Relaxed structures: Zr7As4

One point defect at a time was put into Zr7As4: As vacancy (site 3 of 4); Zr vacancy (site 3 of 8); As interstitial. The perfect cell has 44 atoms. Its lattice was held, and the atoms relaxed.

A neutral As vacancy (site 3 of 4) in Zr7As4 (P-1), 44-atom cell, relaxed in r2SCAN:
43
Lattice="0.0002 -7.4083 0.0002 8.1314 -1.8523 0.0044 4.2434 1.8516 14.6073" pbc="T T T"
Zr 8.127 -9.253 0.026
Zr 8.119 -5.565 0.018
Zr 5.363 -7.406 0.483
Zr 5.359 -3.704 0.498
As 2.492 -7.41 1.642
As 2.407 -3.701 1.598
As 6.551 -5.571 2.205
As 6.539 -1.836 2.205
Zr 8.627 -7.428 2.525
Zr 8.612 -3.686 2.531
Zr 3.993 -5.48 2.94
Zr 3.99 -1.928 2.947
Zr 2.011 -3.717 4.517
Zr 2.175 0.011 4.566
Zr 6.819 -5.498 4.888
Zr 6.817 -1.916 4.881
As 4.713 -3.703 4.967
As 8.626 -7.431 5.774
As 8.693 -3.685 5.805
Zr 3.465 -5.509 6.706
Zr 3.456 -1.901 6.705
Zr 6.124 -7.413 7.199
Zr 6.194 -3.702 7.305
Zr 8.925 -5.565 7.909
Zr 8.935 -1.848 7.919
As 3.711 -0.002 8.745
As 3.745 -3.702 8.811
As 7.675 -3.704 9.63
As 7.662 -0.001 9.592
Zr 5.601 -5.58 9.696
Zr 5.606 -1.83 9.692
Zr 10.378 -7.413 10.098
Zr 10.379 -3.699 10.102
Zr 8.364 -5.573 11.617
Zr 8.359 -1.836 11.625
Zr 3.733 -3.706 12.169
Zr 3.744 0.003 12.172
As 5.822 -5.549 12.426
As 5.812 -1.858 12.42
As 9.881 -3.703 13.017
As 9.892 0 13.024
Zr 6.971 0.003 14.147
Zr 6.972 -3.707 14.155

A neutral As vacancy (site 3 of 4) in Zr7As4 (P-1), 44-atom cell, relaxed in PBEsol:
43
Lattice="0.0002 -7.3208 0.0001 8.0575 -1.8304 0.0158 4.2254 1.8298 14.4708" pbc="T T T"
Zr 8.059 -9.144 0.036
Zr 8.051 -5.499 0.029
Zr 5.321 -7.319 0.491
Zr 5.32 -3.661 0.5
As 2.465 -7.322 1.622
As 2.397 -3.658 1.587
As 6.5 -5.498 2.199
As 6.486 -1.822 2.196
Zr 8.548 -7.341 2.524
Zr 8.54 -3.641 2.527
Zr 3.96 -5.432 2.92
Zr 3.955 -1.888 2.926
Zr 2.003 -3.67 4.468
Zr 2.167 0.009 4.526
Zr 6.761 -5.454 4.863
As 4.682 -3.659 4.915
Zr 6.761 -1.873 4.852
As 8.574 -7.343 5.747
As 8.618 -3.641 5.761
Zr 3.444 -5.444 6.635
Zr 3.434 -1.878 6.633
Zr 6.078 -7.325 7.144
Zr 6.142 -3.659 7.24
Zr 8.844 -5.496 7.85
Zr 8.853 -1.828 7.861
As 3.669 -0.001 8.644
As 3.698 -3.659 8.719
As 7.595 -0.001 9.519
Zr 5.546 -5.511 9.602
As 7.605 -3.66 9.557
Zr 5.55 -1.811 9.598
Zr 10.29 -7.33 10.022
Zr 10.291 -3.651 10.025
Zr 8.315 -5.503 11.519
Zr 8.31 -1.819 11.528
Zr 3.73 -3.663 12.037
Zr 3.738 0.003 12.049
As 5.792 -5.484 12.304
As 5.783 -1.837 12.299
As 9.824 -3.66 12.909
As 9.832 0 12.914
Zr 6.933 -3.662 14.021
Zr 6.932 0.002 14.014

A neutral Zr vacancy (site 3 of 8) in Zr7As4 (P-1), 44-atom cell, relaxed in r2SCAN:
43
Lattice="0.0002 -7.4083 0.0002 8.1314 -1.8523 0.0044 4.2434 1.8516 14.6073" pbc="T T T"
Zr 8.119 -5.554 0.006
Zr 8.11 -1.859 0.004
Zr 5.356 -7.41 0.49
Zr 5.349 -3.703 0.486
As 2.472 -7.41 1.574
As 2.462 -3.705 1.589
As 6.532 -5.556 2.191
As 6.528 -1.852 2.2
Zr 8.614 -7.41 2.424
Zr 8.616 -3.706 2.425
Zr 3.987 -5.557 2.981
Zr 3.991 -1.853 2.984
Zr 1.976 -3.704 4.493
Zr 1.966 0.001 4.487
Zr 6.791 -5.548 4.892
As 4.697 -7.4 4.979
As 4.7 -3.711 4.983
Zr 6.766 -1.858 4.96
As 8.653 -7.406 5.852
As 8.654 -3.707 5.865
Zr 3.421 -5.557 6.654
Zr 3.445 -1.849 6.656
Zr 6.191 -3.639 7.376
Zr 6.191 -0.048 7.364
Zr 9.002 -5.56 7.929
Zr 8.985 -1.85 7.944
As 3.752 -3.725 8.725
As 3.756 0.02 8.733
As 7.75 -3.743 9.602
As 7.714 0.033 9.604
Zr 5.62 -5.55 9.724
Zr 10.435 -7.408 10.115
Zr 10.5 -3.71 10.117
Zr 8.374 -5.54 11.6
Zr 8.333 -1.871 11.587
Zr 3.717 0.015 12.245
Zr 3.715 -3.724 12.25
As 5.833 -5.561 12.432
As 5.794 -1.854 12.377
As 9.859 -3.698 13.021
As 9.851 -0.008 13.019
Zr 6.987 -3.687 14.105
Zr 6.986 -0.022 14.112

A neutral Zr vacancy (site 3 of 8) in Zr7As4 (P-1), 44-atom cell, relaxed in PBEsol:
43
Lattice="0.0002 -7.3208 0.0001 8.0575 -1.8304 0.0158 4.2254 1.8298 14.4708" pbc="T T T"
Zr 8.035 -1.835 0.017
Zr 5.304 -7.322 0.494
Zr 5.3 -3.66 0.49
As 2.439 -7.322 1.558
As 2.428 -3.661 1.573
As 6.473 -5.491 2.183
As 6.465 -1.83 2.193
Zr 8.527 -7.322 2.427
Zr 8.529 -3.661 2.428
Zr 3.945 -5.492 2.953
Zr 3.947 -1.83 2.957
Zr 1.971 -3.661 4.45
Zr 1.963 0.001 4.444
As 4.675 -7.314 4.927
Zr 6.751 -5.485 4.862
As 4.678 -3.666 4.93
Zr 6.731 -1.834 4.911
As 8.597 -7.319 5.821
As 8.597 -3.662 5.831
Zr 3.416 -5.492 6.591
Zr 3.432 -1.828 6.589
Zr 6.147 -3.593 7.306
Zr 6.147 -0.051 7.297
Zr 8.926 -5.494 7.877
Zr 8.916 -1.828 7.888
As 3.724 -3.674 8.646
As 3.728 0.013 8.652
As 7.676 -3.689 9.532
As 7.644 0.023 9.535
Zr 5.576 -5.484 9.625
Zr 10.35 -7.321 10.037
Zr 10.407 -3.666 10.042
Zr 8.318 -5.476 11.499
Zr 8.293 -1.846 11.495
Zr 3.702 -3.68 12.125
Zr 3.705 0.015 12.121
As 5.76 -1.832 12.234
As 5.793 -5.494 12.309
As 9.793 -3.657 12.914
As 9.788 -0.006 12.911
Zr 6.934 -3.641 13.976
Zr 6.935 -0.022 13.981
Zr 12.27 -3.659 14.478

A neutral As interstitial in Zr7As4 (P-1), 44-atom cell, relaxed in r2SCAN:
45
Lattice="0.0002 -7.4083 0.0002 8.1314 -1.8523 0.0044 4.2434 1.8516 14.6073" pbc="T T T"
Zr 5.285 -3.703 0.326
Zr 5.504 -7.408 0.444
As 2.456 -7.39 1.597
As 2.525 -3.72 1.57
As 6.596 -5.159 2.11
As 6.604 -2.257 2.114
Zr 8.609 -7.395 2.404
Zr 8.773 -3.724 2.51
Zr 4.008 -5.558 3.014
Zr 4.009 -1.853 3.014
As 6.007 -7.41 3.103
Zr 1.975 -3.739 4.522
Zr 1.968 0.035 4.512
Zr 6.768 -5.557 4.935
Zr 6.768 -1.852 4.934
As 4.693 -3.702 4.986
As 4.522 -7.411 5.236
As 8.656 -3.706 5.836
As 8.66 -7.407 5.919
Zr 3.415 -5.503 6.754
Zr 3.403 -1.902 6.755
Zr 6.181 -3.703 7.336
Zr 6.191 -0.002 7.338
Zr 8.912 -5.549 7.965
Zr 8.906 -1.862 7.965
As 3.744 0.002 8.831
As 3.756 -3.705 8.861
Zr 5.615 -5.549 9.728
As 7.676 -3.703 9.668
Zr 5.61 -1.86 9.732
As 7.679 -0.002 9.668
Zr 10.377 -7.414 10.104
Zr 10.377 -3.698 10.101
Zr 8.406 -5.554 11.645
Zr 8.405 -1.857 11.646
Zr 3.807 -3.702 12.098
Zr 3.783 -0.003 12.127
As 5.864 -5.563 12.409
As 5.869 -1.844 12.417
As 9.971 -3.72 12.971
As 9.976 0.015 12.969
Zr 7.035 -3.718 14.128
Zr 7.014 0.013 14.155
Zr 4.289 -1.839 14.583
Zr 4.283 1.838 14.585

A neutral As interstitial in Zr7As4 (P-1), 44-atom cell, relaxed in PBEsol:
45
Lattice="0.0002 -7.3208 0.0001 8.0575 -1.8304 0.0158 4.2254 1.8298 14.4708" pbc="T T T"
Zr 5.235 -3.659 0.332
Zr 5.452 -7.321 0.456
As 2.445 -7.302 1.576
As 2.496 -3.677 1.55
As 6.535 -5.09 2.113
As 6.543 -2.238 2.118
Zr 8.537 -7.309 2.391
Zr 8.702 -3.677 2.506
Zr 3.971 -5.489 2.985
Zr 3.972 -1.835 2.984
As 5.963 -7.322 3.088
Zr 1.965 -3.694 4.47
Zr 1.957 0.035 4.459
Zr 6.724 -5.483 4.905
As 4.664 -3.658 4.936
Zr 6.724 -1.837 4.905
As 4.496 -7.323 5.181
As 8.599 -3.662 5.806
As 8.595 -7.319 5.877
Zr 3.393 -5.434 6.682
Zr 3.383 -1.884 6.683
Zr 6.133 -3.659 7.276
Zr 6.146 -0.001 7.276
Zr 8.834 -5.483 7.908
Zr 8.829 -1.84 7.906
As 3.705 0.002 8.73
As 3.72 -3.661 8.773
Zr 5.564 -5.49 9.634
As 7.606 -3.659 9.598
Zr 5.559 -1.831 9.639
As 7.612 -0.003 9.595
Zr 10.291 -7.327 10.025
Zr 10.289 -3.653 10.022
Zr 8.354 -5.49 11.546
Zr 8.353 -1.833 11.547
Zr 3.799 -3.658 11.981
Zr 3.776 -0.003 12.005
As 5.831 -5.498 12.29
As 5.836 -1.822 12.3
As 9.908 -3.678 12.863
As 9.914 0.016 12.863
Zr 6.991 -3.673 13.992
Zr 6.974 0.012 14.02
Zr 4.27 -1.816 14.451
Zr 4.266 1.815 14.453
